Relaxed structures: LuAlO3

In LuAlO3, every Lu atom was replaced by Y, In or Bi. Each began in the structure of LuAlO3, and the atoms and the lattice relaxed within its symmetry.

LuAlO3 (P63/mmc), unstable to distortion according to a learned potential, relaxed in r2SCAN (our DFT code):
{"group": "P6_3/mmc", "cell": {"a": 3.369, "c": 11.482}, "sites": [["Al", "2c", "1/3", "2/3", 0.25], ["Lu", "2a", 0, 0, 0], ["O", "2b", 0, 0, 0.25], ["O", "4f", "1/3", "2/3", 0.0913]]}

LuAlO3 (P63/mmc), unstable to distortion according to a learned potential, relaxed in PBE (VASP):
{"group": "P6_3/mmc", "cell": {"a": 3.406, "c": 11.596}, "sites": [["Al", "2c", "1/3", "2/3", 0.25], ["Lu", "2a", 0, 0, 0], ["O", "2b", 0, 0, 0.25], ["O", "4f", "1/3", "2/3", 0.0914]]}

YAlO3 (P63/mmc), unstable to distortion according to a learned potential, relaxed in r2SCAN (our DFT code):
{"group": "P6_3/mmc", "cell": {"a": 3.456, "c": 11.365}, "sites": [["Al", "2c", "1/3", "2/3", 0.25], ["O", "2b", 0, 0, 0.25], ["O", "4f", "1/3", "2/3", 0.0916], ["Y", "2a", 0, 0, 0]]}

InAlO3 (P63/mmc), relaxed in r2SCAN (our DFT code):
{"group": "P6_3/mmc", "cell": {"a": 3.251, "c": 11.873}, "sites": [["Al", "2c", "1/3", "2/3", 0.25], ["In", "2a", 0, 0, 0], ["O", "2b", 0, 0, 0.25], ["O", "4f", "1/3", "2/3", 0.0917]]}

BiAlO3 (P63/mmc), unstable to distortion according to a learned potential, relaxed in r2SCAN (our DFT code):
{"group": "P6_3/mmc", "cell": {"a": 3.504, "c": 12.036}, "sites": [["Al", "2c", "1/3", "2/3", 0.25], ["Bi", "2a", 0, 0, 0], ["O", "2b", 0, 0, 0.25], ["O", "4f", "1/3", "2/3", 0.0993]]}

BiAlO3 (P63/mmc), held on the lattice of LuAlO3, relaxed in r2SCAN (our DFT code):
{"group": "P6_3/mmc", "cell": {"a": 3.369, "c": 11.482}, "sites": [["Al", "2c", "1/3", "2/3", 0.25], ["Bi", "2a", 0, 0, 0], ["O", "2b", 0, 0, 0.25], ["O", "4f", "1/3", "2/3", 0.0989]]}

BiAlO3 (P63/mmc), held on the lattice of LuAlO3, relaxed in PBE (VASP):
{"group": "P6_3/mmc", "cell": {"a": 3.406, "c": 11.596}, "sites": [["Al", "2c", "1/3", "2/3", 0.25], ["Bi", "2a", 0, 0, 0], ["O", "2b", 0, 0, 0.25], ["O", "4f", "1/3", "2/3", 0.0988]]}
